Relaxed structures: BaSrTi2O6

A uniaxial stress strained BaSrTi2O6 along [001]. Positive strain is tensile. The atoms and the rest of the lattice relaxed, so that the only stress is the imposed one.

BaSrTi2O6 (P4/mmm), -0.5% uniaxial strain along [001], relaxed in PBE (VASP):
{"group": "P4/mmm", "cell": {"a": 3.993, "c": 7.932}, "sites": [["Ba", "1d", 0.5, 0.5, 0.5], ["O", "1a", 0, 0, 0], ["O", "1b", 0, 0, 0.5], ["O", "4i", 0, 0.5, 0.2414], ["Sr", "1c", 0.5, 0.5, 0], ["Ti", "2g", 0, 0, 0.2449]]}

BaSrTi2O6 (P4/mmm), +0.5% uniaxial strain along [001], relaxed in PBE (VASP):
{"group": "P4/mmm", "cell": {"a": 3.983, "c": 8.012}, "sites": [["Ba", "1d", 0.5, 0.5, 0.5], ["O", "1a", 0, 0, 0], ["O", "1b", 0, 0, 0.5], ["O", "4i", 0, 0.5, 0.2414], ["Sr", "1c", 0.5, 0.5, 0], ["Ti", "2g", 0, 0, 0.2445]]}

BaSrTi2O6 (P4/mmm), +1% uniaxial strain along [001], relaxed in PBE (VASP):
{"group": "P4/mmm", "cell": {"a": 3.978, "c": 8.052}, "sites": [["Ba", "1d", 0.5, 0.5, 0.5], ["O", "1a", 0, 0, 0], ["O", "1b", 0, 0, 0.5], ["O", "4i", 0, 0.5, 0.2413], ["Sr", "1c", 0.5, 0.5, 0], ["Ti", "2g", 0, 0, 0.2444]]}

BaSrTi2O6 (P4/mmm), +1% uniaxial strain along [001], other dimensions held, relaxed in PBE (VASP):
{"group": "P4/mmm", "cell": {"a": 3.988, "c": 8.052}, "sites": [["Ba", "1d", 0.5, 0.5, 0.5], ["O", "1a", 0, 0, 0], ["O", "1b", 0, 0, 0.5], ["O", "4i", 0, 0.5, 0.2413], ["Sr", "1c", 0.5, 0.5, 0], ["Ti", "2g", 0, 0, 0.2444]]}
